Relaxed structures: BaTiS3

The crystal structure of BaTiS3 was changed from Amm2 to Pm-3m, P4mm or R3m. The composition was held, and the atoms and the lattice relaxed within each structure's symmetry.

BaTiS3 (Pm-3m), unstable to distortion according to a learned potential, relaxed in PBEsol (VASP):
{"group": "Pm-3m", "cell": {"a": 4.766}, "sites": [["Ba", "1b", 0.5, 0.5, 0.5], ["S", "3d", 0, 0, 0.5], ["Ti", "1a", 0, 0, 0]]}

BaTiS3 (P4mm), unstable to distortion according to a learned potential, relaxed in PBEsol (VASP):
{"group": "P4mm", "cell": {"a": 4.759, "c": 4.8}, "sites": [["Ba", "1b", 0.5, 0.5, 0.5685], ["S", "1a", 0, 0, 0.5721], ["S", "2c", 0, 0.5, 0.0604], ["Ti", "1a", 0, 0, 0.0986]]}
